Relaxed structures: Ge3Si3P4As2

In a sheet of Ge3Si3P4As2, one As atom in 6 (next to 2 Ge and 1 Si) was replaced by S, Se or Sn. All runs used one cell of 36 atoms, in which the atoms and the in-plane lattice relaxed.

A sheet of Ge3Si3P4As2, relaxed in PBEsol (GPAW):
36
Lattice="1.8261 -10.669 0 9.4113 7.1016 0 0 0 17.9497" pbc="T T F"
P 8.628 -2.184 6.493
P 8.019 1.373 6.493
P 7.41 4.929 6.493
As 5.581 -4.535 7.068
As 4.973 -0.979 7.068
As 4.364 2.577 7.068
P 1.998 -6.979 7.268
P 1.389 -3.423 7.268
P 0.78 0.134 7.268
Ge 7.945 -4.131 7.614
Ge 7.336 -0.575 7.614
Ge 6.727 2.982 7.614
Si 10.432 -1.875 7.815
Si 9.824 1.681 7.815
Si 9.215 5.238 7.815
Si 5.552 -6.371 8.588
Si 4.943 -2.814 8.588
Si 4.334 0.742 8.588
Ge 3.286 -6.759 9.258
Ge 2.677 -3.202 9.258
Ge 2.069 0.354 9.258
Si 7.766 -4.162 10.009
Si 7.157 -0.605 10.009
Si 6.549 2.951 10.009
Ge 10.325 -1.893 10.217
Ge 9.716 1.663 10.217
Ge 9.107 5.219 10.217
P 6.769 -6.162 10.512
P 6.16 -2.606 10.512
P 5.552 0.95 10.512
P 3.171 -8.609 10.71
P 2.562 -5.052 10.71
P 1.953 -1.496 10.71
As 9.606 -3.847 11.474
As 8.997 -0.29 11.474
As 8.388 3.266 11.474

S substituting for As (next to 2 Ge and 1 Si) in a sheet of Ge3Si3P4As2, 1 in 6, relaxed in PBEsol (GPAW):
36
Lattice="1.8451 -10.7795 0 9.2919 7.1381 0 0 0 17.9497" pbc="T T F"
P 7.932 1.327 6.433
P 7.307 4.979 6.433
P 8.564 -2.233 6.49
As 5.524 -4.605 7.112
As 4.908 -1.006 7.112
As 4.265 2.579 7.121
P 2.01 -7.069 7.319
P 1.377 -3.463 7.284
P 0.774 0.149 7.319
Ge 6.668 2.99 7.521
Ge 7.893 -4.19 7.609
Ge 7.28 -0.61 7.609
Si 9.715 1.66 7.764
Si 9.099 5.259 7.764
Si 10.333 -1.93 7.851
Si 5.538 -6.446 8.637
Si 4.914 -2.857 8.612
Si 4.309 0.734 8.637
Ge 3.274 -6.834 9.325
Ge 2.651 -3.245 9.277
Ge 2.045 0.347 9.325
Si 6.451 2.953 9.899
Si 7.712 -4.221 10.006
Si 7.099 -0.641 10.006
Ge 9.599 1.563 10.163
Ge 8.957 5.312 10.163
Ge 10.22 -1.949 10.263
P 6.8 -6.245 10.532
P 6.142 -2.647 10.517
P 5.566 0.965 10.532
P 2.513 -5.083 10.743
P 1.91 -1.557 10.743
P 3.18 -8.702 10.762
S 8.26 3.263 11.157
As 9.513 -3.936 11.52
As 8.892 -0.31 11.52

Se substituting for As (next to 2 Ge and 1 Si) in a sheet of Ge3Si3P4As2, 1 in 6, relaxed in PBEsol (GPAW):
36
Lattice="1.85 -10.8085 0 9.3113 7.1563 0 0 0 17.9497" pbc="T T F"
P 7.949 1.336 6.448
P 7.324 4.986 6.448
P 8.576 -2.24 6.487
As 5.539 -4.612 7.1
As 4.923 -1.014 7.1
As 4.292 2.589 7.115
P 1.997 -7.086 7.312
P 1.378 -3.473 7.286
P 0.76 0.141 7.312
Ge 6.687 2.999 7.54
Ge 7.91 -4.202 7.606
Ge 7.295 -0.612 7.606
Si 10.351 -1.937 7.84
Si 9.736 1.669 7.773
Si 9.12 5.267 7.773
Si 5.545 -6.459 8.618
Si 4.928 -2.865 8.604
Si 4.315 0.73 8.618
Ge 3.285 -6.857 9.302
Ge 2.663 -3.253 9.273
Ge 2.051 0.354 9.302
Si 6.407 2.951 9.914
Si 7.726 -4.234 10
Si 7.111 -0.643 10
Ge 10.244 -1.955 10.248
Ge 9.652 1.555 10.172
Ge 9.004 5.346 10.172
P 6.783 -6.247 10.525
P 6.159 -2.654 10.509
P 5.552 0.941 10.525
P 3.188 -8.725 10.741
P 2.55 -5.105 10.731
P 1.941 -1.543 10.731
Se 8.275 3.271 11.335
As 9.536 -3.935 11.506
As 8.917 -0.323 11.506

Sn substituting for As (next to 2 Ge and 1 Si) in a sheet of Ge3Si3P4As2, 1 in 6, relaxed in PBEsol (GPAW):
36
Lattice="1.8006 -10.5198 0 9.5214 7.0437 0 0 0 17.9497" pbc="T T F"
P 8.686 -2.123 6.494
P 8.098 1.415 6.514
P 7.507 4.865 6.514
As 5.647 -4.444 7.036
As 5.048 -0.945 7.036
As 4.463 2.569 7.03
P 1.978 -6.887 7.223
P 1.433 -3.364 7.206
P 0.775 0.14 7.223
Ge 8.008 -4.058 7.621
Ge 7.403 -0.523 7.621
Ge 6.801 2.969 7.699
Si 10.503 -1.812 7.792
Si 9.938 1.72 7.787
Si 9.344 5.19 7.787
Si 5.562 -6.273 8.548
Si 4.36 0.752 8.548
Si 5.007 -2.752 8.574
Ge 3.287 -6.664 9.194
Ge 2.729 -3.142 9.207
Ge 2.084 0.365 9.194
Si 7.794 -4.11 10.01
Si 7.184 -0.546 10.01
Si 6.583 2.931 10.109
Ge 10.408 -1.828 10.203
Ge 9.841 1.813 10.194
Ge 9.283 5.07 10.194
P 6.724 -6.063 10.502
P 6.205 -2.547 10.521
P 5.525 0.941 10.502
P 3.145 -8.485 10.682
P 2.591 -4.978 10.673
P 1.988 -1.457 10.673
As 9.67 -3.83 11.464
As 9.046 -0.185 11.464
Sn 8.381 3.239 12.026
